Relaxed structures: MgCdSe2

In MgCdSe2, one Se atom in 16 was replaced by Cl, Sb or Bi. All runs used one cell of 32 atoms, in which the atoms and the lattice relaxed.

Cl substituting for Se in MgCdSe2 (I-42d), 1 in 16, relaxed in PBEsol (VASP):
32
Lattice="6.0321 -6.0519 -0.005 -6.0321 -6.0519 0.005 0.0102 -6.0519 -12.0517" pbc="T T T"
Cd -2.99 -15.133 -12.045
Mg 6.034 -12.093 -12.05
Se 1.453 -13.616 -10.552
Se -1.43 -10.56 -10.576
Se 4.629 -10.572 -10.512
Se 1.427 -7.584 -10.55
Cd -2.858 -12.252 -9.177
Cd 3.007 -12.075 -9.072
Mg 0.034 -15.101 -9.03
Mg 0.011 -9.098 -9.034
Se -1.547 -7.65 -7.579
Se -1.456 -13.702 -7.483
Se 1.514 -10.533 -7.534
Cl -4.518 -10.4 -7.529
Cd 0.022 -12.075 -5.995
Mg 3.017 -9.098 -6.033
Mg -3.037 -9.05 -6.032
Cd -0.145 -6.2 -5.885
Se -1.6 -10.572 -4.555
Se -4.456 -7.564 -4.51
Se 1.602 -7.584 -4.517
Se -1.573 -4.508 -4.486
Cd -0.013 -9.081 -3.018
Mg -3.021 -6.043 -2.992
Mg 3.027 -6.041 -3.023
Cd 0.019 -3.013 -2.973
Se 1.486 -10.656 -1.51
Se -1.507 -7.499 -1.505
Se 4.525 -7.481 -1.51
Se 1.533 -4.604 -1.506
Cd 3 -9.065 -0.043
Mg 0.008 -6.043 -0.018

Sb substituting for Se in MgCdSe2 (I-42d), 1 in 16, spin-polarized, relaxed in PBEsol (VASP):
32
Lattice="5.9994 -6.0035 0.0014 -5.9994 -6.0035 -0.0014 -0.0026 -6.0035 -12.2381" pbc="T T T"
Cd -2.963 -8.997 -12.208
Mg -0.012 -6.04 -12.216
Se 1.463 -13.439 -10.771
Se 4.489 -10.537 -10.765
Se -1.385 -10.518 -10.744
Se 1.434 -7.571 -10.744
Mg -0.104 -14.912 -9.391
Cd -3.007 -12.018 -9.281
Mg -0.009 -9.015 -9.17
Cd 2.991 -12.008 -9.15
Se -1.502 -13.565 -7.674
Sb -4.501 -10.387 -7.65
Se 1.498 -10.44 -7.648
Se -1.501 -7.561 -7.624
Cd 0.006 -12.008 -6.147
Mg 3.005 -9.015 -6.127
Cd 0.004 -6.015 -6.018
Mg -2.899 -8.909 -5.907
Se 1.562 -7.571 -4.553
Se -1.618 -4.514 -4.554
Se -1.493 -10.537 -4.532
Se -4.466 -7.436 -4.528
Mg 3.009 -6.04 -3.081
Cd -0.04 -2.993 -3.09
Cd 0.042 -9.048 -2.983
Mg -3.021 -5.98 -2.984
Se 1.487 -4.572 -1.631
Se -1.5 -7.464 -1.53
Se 4.499 -7.448 -1.529
Se 1.512 -10.575 -1.428
Mg 0.021 -5.98 -0.076
Cd 2.957 -3.045 -0.076

Bi substituting for Se in MgCdSe2 (I-42d), 1 in 16, spin-polarized, relaxed in PBEsol (VASP):
32
Lattice="6.0087 -6.0121 0.0052 -6.0087 -6.0121 -0.0052 -0.0101 -6.0121 -12.2518" pbc="T T T"
Cd -2.971 -9.008 -12.217
Mg -0.024 -6.055 -12.227
Se 1.458 -13.446 -10.794
Se 4.469 -10.56 -10.788
Se -1.387 -10.534 -10.765
Se 1.425 -7.595 -10.762
Mg -0.15 -14.908 -9.452
Cd -3.005 -12.059 -9.316
Cd 2.984 -12.03 -9.153
Mg -0.016 -9.034 -9.18
Se -1.507 -13.587 -7.683
Se 1.496 -10.454 -7.656
Bi -4.513 -10.349 -7.661
Se -1.51 -7.574 -7.634
Cd 0.008 -12.03 -6.159
Mg 3.008 -9.034 -6.133
Cd -0.012 -6.047 -6.002
Mg -2.867 -8.895 -5.865
Se -1.63 -4.521 -4.553
Se -1.478 -10.56 -4.525
Se 1.567 -7.595 -4.55
Se -4.475 -7.434 -4.523
Mg 3.015 -6.055 -3.086
Cd -0.046 -2.996 -3.1
Cd 0.052 -9.069 -2.97
Mg -3.03 -5.982 -2.974
Se 1.486 -4.579 -1.652
Se -1.503 -7.478 -1.533
Se 4.505 -7.46 -1.528
Se 1.516 -10.592 -1.408
Mg 0.023 -5.982 -0.091
Cd 2.95 -3.056 -0.091
